Crystal record: MnFe2Ni (I4/mmm)

The starting structure is a calculated one from the Alexandria database (agm003178348).

We optimised the atoms and lattice with plane-wave PBEsol in our DFT code, keeping the symmetry. We then ran r2SCAN-L (VASP) on the result. For comparison we relaxed it with the hybrid HSE12s (our DFT code) and the machine-learned potential PET-OMat-S.

Computing times, on virtual CPUs of a shared AMD EPYC server
Method | k-points | One run
PBEsol (our DFT code) | 16×16×16 | 1.7 min on 1 CPU
r2SCAN-L (VASP) | 16×16×16 | not given
r2SCAN (our DFT code) | 16×16×16 | 81 s on 1 CPU
HSE12s (our DFT code) | 13×13×13 | 62 s on 16 CPUs
PET-OMat-S | n/a | under 1 s on 1 CPU
PBEsol+DMFT (w2dynamics) | 20×20×20 | not given
One run is the wall time to compute the 4-atom cell from scratch, at fixed geometry with those k-points, plus any analysis of its bands, orbitals and charges, which differs between methods. DMFT's k-points and times are for primitive cells, which can have fewer atoms, and one run covers its bands and all the iterations of its loop.

The Fermi velocity is from interpolated bands, which at times puts it 10 to 20% too low. HSE12s tends to make a metal's bands too wide and its moments too large, so a GGA is often nearer to measurement. HSE12s is a refit of the screened hybrid HSE06, with more exact exchange of half the range. r2SCAN-L is an orbital-free form of r2SCAN, which takes the density's Laplacian in place of the kinetic energy density. The density of states is a broadened average over interpolated bands, and can be 20% or more from the value at the Fermi level itself. Bulk MnFe2Ni was computed with parallel spins. At its relaxed geometry under PBEsol, one antiparallel start ends about 85 meV per magnetic atom higher, and no other order was tried. A review of the runs doubts the density of states from HSE12s (our DFT code), as the run may have ended in a false, metastable or unconverged electronic or spin state.

The crystal is tetragonal (I4/mmm). Its primitive cell in JSON:
{"lattice_angstrom": [[-1.7273, 1.7273, 3.5751], [1.7273, -1.7273, 3.5751], [1.7273, 1.7273, -3.5751]], "species": ["Mn", "Fe", "Fe", "Ni"], "fractional": [[0.0, 0.0, 0.0], [0.75, 0.25, 0.5], [0.25, 0.75, 0.5], [0.5, 0.5, 0.0]]}

At 0 K, PBEsol finds no imaginary vibration at the zone centre, though r2SCAN in our DFT code finds it unstable against strain.

Property | Method and value
Spin moment per atom (μB) | HSE12s gives 2.87, r2SCAN-L gives 1.29
Volume per atom (Å³) | PET-OMat-S gives 11.33
Bulk modulus (GPa) | PET-OMat-S gives 159
Density of states at E_F (states/eV per atom) | HSE12s gives 0.48, r2SCAN-L gives 0.87
Mean Fermi velocity (10⁵ m/s) | r2SCAN-L gives 3.0

All-electron PBEsol in the program FLEUR disagrees on the density of states at E_F, giving 1.87 states/eV per atom. PBEsol in the program GPAW has no result, as it didn't converge within the allowed steps. The hybrid HSE06 in our DFT code has no result, as it relaxes the parent to another structure. Dynamical mean-field theory (PBEsol+DMFT in w2dynamics; U = 6.6 eV and J = 0.82 eV on Fe d; U = 6 eV and J = 0.76 eV on Mn d; U = 8.5 eV and J = 0.93 eV on Ni d) describes the paramagnet at 600 K. Such results depend on U and J. The paramagnet is a metal whose quasiparticles are damped, so its mass enhancement is rough. It has a mass enhancement of 2.9 and unscreened d moments of up to 1.6 μB.